Relaxed structures: La2NiCuGe2

Biaxial strain was applied to La2NiCuGe2 in the (0001) plane. Positive strain is tensile. The atoms and the rest of the lattice relaxed, so that the only stress is the imposed one.

La2NiCuGe2 (P-6m2), relaxed in PBEsol (VASP):
{"group": "P-6m2", "cell": {"a": 4.161, "c": 8.392}, "sites": [["Cu", "1d", "1/3", "2/3", 0.5], ["Ge", "1b", 0, 0, 0.5], ["Ge", "1c", "1/3", "2/3", 0], ["La", "2i", "2/3", "1/3", 0.2415], ["Ni", "1a", 0, 0, 0]]}

La2NiCuGe2 (P-6m2), -1% biaxial strain in the (0001) plane, relaxed in PBEsol (VASP):
{"group": "P-6m2", "cell": {"a": 4.119, "c": 8.47}, "sites": [["Cu", "1d", "1/3", "2/3", 0.5], ["Ge", "1b", 0, 0, 0.5], ["Ge", "1c", "1/3", "2/3", 0], ["La", "2i", "2/3", "1/3", 0.2414], ["Ni", "1a", 0, 0, 0]]}

La2NiCuGe2 (P-6m2), +1% biaxial strain in the (0001) plane, relaxed in PBEsol (VASP):
{"group": "P-6m2", "cell": {"a": 4.202, "c": 8.291}, "sites": [["Cu", "1d", "1/3", "2/3", 0.5], ["Ge", "1b", 0, 0, 0.5], ["Ge", "1c", "1/3", "2/3", 0], ["La", "2i", "2/3", "1/3", 0.242], ["Ni", "1a", 0, 0, 0]]}

La2NiCuGe2 (P-6m2), +2% biaxial strain in the (0001) plane, relaxed in PBEsol (VASP):
{"group": "P-6m2", "cell": {"a": 4.244, "c": 8.173}, "sites": [["Cu", "1d", "1/3", "2/3", 0.5], ["Ge", "1b", 0, 0, 0.5], ["Ge", "1c", "1/3", "2/3", 0], ["La", "2i", "2/3", "1/3", 0.243], ["Ni", "1a", 0, 0, 0]]}

La2NiCuGe2 (P-6m2), +2% biaxial strain in the (0001) plane, other dimensions held, relaxed in PBEsol (VASP):
{"group": "P-6m2", "cell": {"a": 4.244, "c": 8.392}, "sites": [["Cu", "1d", "1/3", "2/3", 0.5], ["Ge", "1b", 0, 0, 0.5], ["Ge", "1c", "1/3", "2/3", 0], ["La", "2i", "2/3", "1/3", 0.2412], ["Ni", "1a", 0, 0, 0]]}
